Relaxed structures: Mg2Cd3STe4

A uniaxial stress strained Mg2Cd3STe4 along [010]. Positive strain is tensile. Indices refer to the conventional cell of the ordered crystal (Cm). The atoms and the rest of the lattice relaxed, so that the only stress is the imposed one.

Mg2Cd3STe4 (Cm), -0.8% uniaxial strain along [010], relaxed in PBE (VASP):
{"group": "Cm", "cell": {"a": 15.069, "b": 4.503, "c": 11.148, "beta": 119.6}, "sites": [["Cd", "2a", 0.119, 0.5, 0.4065], ["Cd", "2a", 0.1968, 0, 0.8041], ["Cd", "2a", 0.3073, 0.5, 0.2269], ["Mg", "2a", 0.382, 0, 0.5716], ["Mg", "2a", 0.4948, 0.5, 0.9916], ["S", "2a", 0.308, 0.5, 0.4611], ["Te", "2a", 0.0055, 0, 0.2498], ["Te", "2a", 0.0898, 0.5, 0.6412], ["Te", "2a", 0.2011, 0, 0.063], ["Te", "2a", 0.3958, 0, 0.834]]}

Mg2Cd3STe4 (Cm), -1.6% uniaxial strain along [010], relaxed in PBE (VASP):
{"group": "Cm", "cell": {"a": 15.083, "b": 4.466, "c": 11.168, "beta": 119.33}, "sites": [["Cd", "2a", 0.1925, 0, 0.7729], ["Cd", "2a", 0.3027, 0.5, 0.1953], ["Cd", "2a", 0.3808, 0, 0.5929], ["Mg", "2a", 0.005, 0, 0.0079], ["Mg", "2a", 0.1176, 0.5, 0.4279], ["S", "2a", 0.1924, 0, 0.5396], ["Te", "2a", 0.1044, 0.5, 0.1664], ["Te", "2a", 0.2994, 0.5, 0.9375], ["Te", "2a", 0.4104, 0, 0.3591], ["Te", "2a", 0.4949, 0.5, 0.7506]]}

Mg2Cd3STe4 (Cm), -2.4% uniaxial strain along [010], relaxed in PBE (VASP):
{"group": "Cm", "cell": {"a": 15.097, "b": 4.43, "c": 11.188, "beta": 119.07}, "sites": [["Cd", "2a", 0.1194, 0.5, 0.4076], ["Cd", "2a", 0.1978, 0, 0.8054], ["Cd", "2a", 0.3078, 0.5, 0.2273], ["Mg", "2a", 0.3828, 0, 0.5726], ["Mg", "2a", 0.4953, 0.5, 0.9926], ["S", "2a", 0.3072, 0.5, 0.4598], ["Te", "2a", 0.0047, 0, 0.249], ["Te", "2a", 0.0895, 0.5, 0.6407], ["Te", "2a", 0.2002, 0, 0.0619], ["Te", "2a", 0.3954, 0, 0.8332]]}

Mg2Cd3STe4 (Cm), -2.4% uniaxial strain along [010], other dimensions held, relaxed in PBE (VASP):
{"group": "Cm", "cell": {"a": 15.056, "b": 4.43, "c": 11.129, "beta": 119.87}, "sites": [["Cd", "2a", 0.1199, 0.5, 0.4079], ["Cd", "2a", 0.1976, 0, 0.8057], ["Cd", "2a", 0.3085, 0.5, 0.2283], ["Mg", "2a", 0.3824, 0, 0.5721], ["Mg", "2a", 0.495, 0.5, 0.992], ["S", "2a", 0.3077, 0.5, 0.4606], ["Te", "2a", 0.0048, 0, 0.2486], ["Te", "2a", 0.089, 0.5, 0.6401], ["Te", "2a", 0.2003, 0, 0.0624], ["Te", "2a", 0.3949, 0, 0.8324]]}
